Hexagonal AuCo4In3 from first principles

This crystal was built from AuAg4In3 (P-6m2; itself made from Ag by substitution) by replacing Ag by Pd, then replacing Pd by Co.

Structure relaxed by PBEsol in the program VASP. Relaxed separately: the machine-learned potential PET-OMat-S and r2SCAN (our DFT code).

Computing times, on virtual CPUs of a shared Intel Xeon (Granite Rapids) server
Method | k-points | One run
PBEsol (VASP) | 13×13×2 | not given
r2SCAN (our DFT code) | 13×13×2 | 92 s on 6 CPUs
PET-OMat-S | n/a | under 1 s on 1 CPU
One run is the wall time to compute the 8-atom cell from scratch, at fixed geometry with those k-points, plus any analysis of its bands, orbitals and charges, which differs between methods.

A machine-learned potential finds that this structure, once disturbed, distorts and gains at least 189 meV per atom. The density of states is a broadened average over interpolated bands, and can be 20% or more from the value at the Fermi level itself. The spins were started parallel, and another order may lie lower.

Property | Method and value
Formation energy (eV/atom) | PBEsol gives 0.396, PET-OMat-S gives 0.367
Spin moment per atom (μB) | PBEsol gives 0.85, r2SCAN gives 1.00
Volume per atom (Å³) | PBEsol gives 16.27, PET-OMat-S gives 17.70, r2SCAN gives 17.19
Density of states at E_F (states/eV per atom) | PBEsol gives 1.13, r2SCAN gives 0.68

It has no band gap in PBEsol, and the states at the Fermi level are mainly Co d.

At 0 K, PET-OMat-S finds a vibration that is very soft or unstable. In PBEsol it is unstable against its elements.

The crystal is hexagonal (P-6m2). Its primitive cell in extended XYZ format, in Å:
8
Lattice="2.8886 0 0 -1.4443 2.5016 0 0 0 18.0144" pbc="T T T"
Co 0 0 11.133
Co 0 1.668 12.789
Co 0 0 6.881
Co 0 1.668 5.225
In 0 0 14.985
In 1.444 0.834 0
In 0 0 3.03
Au 1.444 0.834 9.007